Relaxed structures: Nb2VN3

Films of Nb2VN3 with (100) faces were cut to different thicknesses. Each has the bulk's composition, and bare surfaces. Indices refer to the conventional cell of the ordered crystal (Pmn21). On the hexagonal axes of the simpler crystal in which V and Nb aren't told apart, (100) is of the type {11-20}. The in-plane lattice was held at the bulk's, and all atoms relaxed.

Nb2VN3 (Pmn21), relaxed in PBE (Quantum ESPRESSO):
{"group": "Pmn2_1", "cell": {"a": 2.908, "b": 8.426, "c": 5.007}, "sites": [["N", "2a", 0, 0.1715, 0.3365], ["N", "2a", 0, 0.5035, 0.3309], ["N", "2a", 0, 0.8258, 0.3302], ["Nb", "2a", 0, 0.0023, 0.6676], ["Nb", "2a", 0, 0.6623, 0.6657], ["V", "2a", 0, 0.3347, 0.6691]]}

The (100) surface of Nb2VN3 (Pmn21), 4.4 Å film, relaxed in PBE (Quantum ESPRESSO):
18
Lattice="8.4261 0 0 0 5.0069 0 0 0 15.9087" pbc="T T F"
Nb 0.031 3.267 6.544
N 1.4 1.742 6.601
N 4.258 1.739 6.638
N 6.994 1.819 6.628
Nb 5.58 3.282 6.557
V 2.816 3.089 6.778
Nb 2.836 0.805 7.954
V 5.613 0.927 7.954
Nb 8.402 0.868 7.954
N 1.406 4.158 7.954
N 4.23 4.175 7.954
N 6.978 4.255 7.954
V 2.816 3.089 9.131
N 1.4 1.742 9.307
N 4.258 1.739 9.271
N 6.994 1.819 9.281
Nb 0.031 3.267 9.365
Nb 5.58 3.282 9.351

The (100) surface of Nb2VN3 (Pmn21), 5.8 Å film, relaxed in PBE (Quantum ESPRESSO):
24
Lattice="8.4261 0 0 0 5.0069 0 0 0 17.3631" pbc="T T F"
Nb 0.036 3.251 6.541
N 1.443 1.8 6.646
N 6.991 1.779 6.629
Nb 5.571 3.229 6.568
N 4.213 1.768 6.679
V 2.82 3.164 6.756
Nb 2.835 0.812 7.937
Nb 8.409 0.848 7.92
V 5.607 0.856 7.944
N 1.436 4.168 7.916
N 4.201 4.167 7.925
N 6.99 4.2 7.903
N 4.225 1.664 9.438
N 6.99 1.665 9.447
Nb 5.591 3.315 9.426
Nb 0.017 3.351 9.443
V 2.819 3.359 9.419
N 1.436 1.696 9.46
V 5.606 0.661 10.607
N 1.436 4.282 10.734
N 4.214 4.272 10.684
N 6.983 4.304 10.718
Nb 2.855 0.725 10.795
Nb 8.391 0.747 10.822

The (100) surface of Nb2VN3 (Pmn21), 7.3 Å film, relaxed in PBE (Quantum ESPRESSO):
30
Lattice="8.4261 0 0 0 5.0069 0 0 0 18.8175" pbc="T T F"
Nb 0.039 3.256 6.525
N 1.442 1.799 6.639
N 6.984 1.797 6.636
Nb 5.566 3.253 6.556
N 4.225 1.779 6.69
V 2.819 3.16 6.765
Nb 2.84 0.797 7.933
Nb 8.407 0.843 7.914
N 1.435 4.156 7.929
N 6.984 4.218 7.921
V 5.608 0.874 7.975
N 4.206 4.166 7.951
N 1.426 1.645 9.409
N 4.247 1.634 9.409
N 6.972 1.646 9.409
Nb 0.009 3.34 9.409
V 2.819 3.3 9.409
Nb 5.594 3.344 9.409
V 5.608 0.874 10.842
Nb 2.84 0.797 10.885
Nb 8.407 0.843 10.903
N 1.435 4.156 10.888
N 4.206 4.166 10.866
N 6.984 4.218 10.896
N 4.225 1.779 12.128
V 2.819 3.16 12.052
N 1.442 1.799 12.179
N 6.984 1.797 12.182
Nb 0.039 3.256 12.293
Nb 5.566 3.253 12.262

The (100) surface of Nb2VN3 (Pmn21), 8.7 Å film, relaxed in PBE (Quantum ESPRESSO):
36
Lattice="8.4261 0 0 0 5.0069 0 0 0 20.2719" pbc="T T F"
Nb 0.04 3.26 6.53
N 1.445 1.801 6.629
N 6.981 1.803 6.633
Nb 5.556 3.259 6.568
N 4.222 1.78 6.689
V 2.816 3.162 6.773
Nb 2.84 0.803 7.929
Nb 8.405 0.848 7.903
N 1.435 4.163 7.935
N 6.982 4.219 7.93
V 5.605 0.876 7.974
N 4.204 4.167 7.972
N 4.245 1.637 9.425
N 6.972 1.641 9.421
N 1.429 1.661 9.414
Nb 0.014 3.335 9.402
V 2.82 3.322 9.432
Nb 5.59 3.324 9.416
V 5.606 0.818 10.84
N 4.181 4.14 10.846
Nb 2.837 0.821 10.856
Nb 8.412 0.832 10.869
N 1.454 4.144 10.851
N 6.997 4.164 10.857
N 1.444 1.715 12.342
N 4.222 1.664 12.3
N 6.991 1.66 12.337
Nb 5.586 3.307 12.343
V 2.821 3.38 12.297
Nb 0.022 3.352 12.369
V 5.61 0.659 13.499
N 1.445 4.306 13.639
N 4.205 4.284 13.583
N 6.981 4.304 13.643
Nb 2.87 0.756 13.704
Nb 8.386 0.756 13.742
